Relaxed structures: CdInAlO4

In CdInAlO4, one Cd atom in 4 was replaced by Cu, Ga or Tl. All runs used one cell of 28 atoms, in which the atoms and the lattice relaxed.

Cu substituting for Cd in CdInAlO4 (Imma), 1 in 4, spin-polarized, relaxed in PBE (VASP):
28
Lattice="0 6.012 0 0.0387 0 6.4603 8.9445 0 0.0539" pbc="T T T"
Al 0 3.018 0.011
Al 0 5.993 0.011
O 7.026 3.073 0.068
O 7.026 5.938 0.068
O 0.128 1.499 1.299
O 8.888 4.505 1.357
In 2.311 1.499 1.615
In 6.665 4.505 1.666
O 4.466 1.499 1.957
O 4.54 4.505 2.036
O 2.555 0.084 3.247
O 2.555 2.914 3.247
Al 4.494 3.018 3.235
Cd 1.066 4.505 3.198
Al 4.494 5.993 3.235
Cd 7.933 1.499 3.293
O 6.44 3.087 3.321
O 6.44 5.924 3.321
O 4.444 1.499 4.544
O 4.507 4.505 4.68
In 2.282 1.499 4.85
In 6.719 4.505 4.931
O 0.123 1.499 5.188
O 8.941 4.505 5.219
Cu 3.129 4.505 6.011
O 2.023 0.002 6.469
Cd 5.541 1.499 6.456
O 2.023 2.996 6.469

Ga substituting for Cd in CdInAlO4 (Imma), 1 in 4, relaxed in PBE (VASP):
28
Lattice="0 6.0782 0 0 0 6.4114 8.9265 0 0" pbc="T T T"
Cd 5.524 1.52 0
Al 0.006 3.06 0
O 2.105 3.061 0
O 7.018 3.113 0
Ga 3.323 4.559 0
O 7.018 6.004 0
Al 0.006 6.057 0
O 2.105 6.056 0
O 0.123 1.52 1.261
O 8.895 4.559 1.276
In 2.26 1.52 1.601
In 6.663 4.559 1.582
O 4.391 4.559 1.72
O 4.421 1.52 1.919
Al 4.426 0.048 3.206
O 2.541 0.082 3.206
Cd 7.836 1.52 3.206
O 2.541 2.957 3.206
Al 4.426 2.991 3.206
O 6.308 3.16 3.206
Cd 1.046 4.559 3.206
O 6.308 5.957 3.206
O 4.421 1.52 4.492
O 4.391 4.559 4.692
In 2.26 1.52 4.81
In 6.663 4.559 4.83
O 8.895 4.559 5.135
O 0.123 1.52 5.151

Tl substituting for Cd in CdInAlO4 (Imma), 1 in 4, relaxed in PBE (VASP):
28
Lattice="0 6.1029 0 0 0 6.509 8.9953 0 0" pbc="T T T"
Al 8.969 0.005 0
O 1.917 0.115 0
Cd 5.564 1.526 0
O 1.917 2.937 0
Al 8.969 3.047 0
O 7.044 3.15 0
Tl 3.46 4.577 0
O 7.044 6.004 0
O 0.037 1.526 1.305
O 8.949 4.577 1.305
In 2.235 1.526 1.64
In 6.76 4.577 1.634
O 4.449 1.526 1.952
O 4.568 4.577 2.016
Al 4.513 0.024 3.255
O 2.55 0.097 3.255
Cd 7.936 1.526 3.255
O 2.55 2.955 3.255
Al 4.513 3.027 3.255
O 6.46 3.14 3.255
Cd 1.065 4.577 3.255
O 6.46 6.014 3.255
O 4.568 4.577 4.493
O 4.449 1.526 4.557
In 2.235 1.526 4.869
In 6.76 4.577 4.875
O 0.037 1.526 5.204
O 8.949 4.577 5.204
